Relaxed structures: La3Si2

In La3Si2, a fraction x of the La atoms was replaced by Li. Every composition used one cell of 10 atoms with 6 of these sites, and the atoms and the lattice relaxed.

Li3Si2 (P4/mbm), unstable to distortion according to a learned potential, relaxed in PBEsol (VASP):
{"group": "P4/mbm", "cell": {"a": 7.304, "c": 2.863}, "sites": [["Li", "2a", 0, 0, 0], ["Li", "4h", 0.1851, 0.3149, 0.5], ["Si", "4g", 0.1122, 0.6122, 0]]}
